Tetragonal Sc4Ti4SiGe3 from first principles

This crystal was built from ScTiSi (P4/nmm) by replacing 75% of the Si by Ge in an ordered pattern.

r2SCAN: meta-GGA DFT (our DFT code), gave the structure
PBEsol: plane-wave DFT (our DFT code), relaxed for itself
PET-OMat-S: machine-learned potential, relaxed for itself
LDA: all-electron DFT (FLEUR), at the r2SCAN geometry

Computing times, on virtual CPUs of a shared AMD EPYC server
Method | k-points | One run
r2SCAN (our DFT code) | 6×6×6 | 1.7 min on 1 CPU
PBEsol (our DFT code) | 6×6×6 | 69 s on 1 CPU
LDA (FLEUR) | 6×6×6 | not given
r2SCAN+SOC (our DFT code) | 6×6×6 | 2.6 min on 2 CPUs
PET-OMat-S | n/a | under 1 s on 1 CPU
One run is the wall time to compute the 12-atom cell from scratch, at fixed geometry with those k-points, plus any analysis of its bands, orbitals and charges, which differs between methods.

The density of states is a broadened average over interpolated bands, and can be 20% or more from the value at the Fermi level itself.

The crystal is tetragonal, I4mm (No. 107), with a = 5.511 Å, c = 14.547 Å. Its sites are Ge 4b (0, 1/2, 0.1188), 2a (0, 0, 0.3819); Si 2a (0, 0, 0.8787); Sc 4b (0, 1/2, 0.4212), 2a (0, 0, 0.5784), 2a (0, 0, 0.0772); Ti 8c (0.251, 0.251, 0.2509).

Method | Formation energy (eV/atom) | Volume per atom (Å³) | Bulk modulus (GPa) | Density of states within 0.4 eV of E_F (states/eV per atom)
r2SCAN | −0.792 | 18.41 | n/a | 0.78
PBEsol | −0.769 | 17.89 | 106 | 0.90
PET-OMat-S | −0.712 | 18.53 | 95 | n/a
LDA | n/a | n/a | n/a | 0.92

It has no band gap in r2SCAN, and the states at the Fermi level are mainly Ti d and Sc d.

At 0 K, r2SCAN finds no imaginary vibration at the zone centre.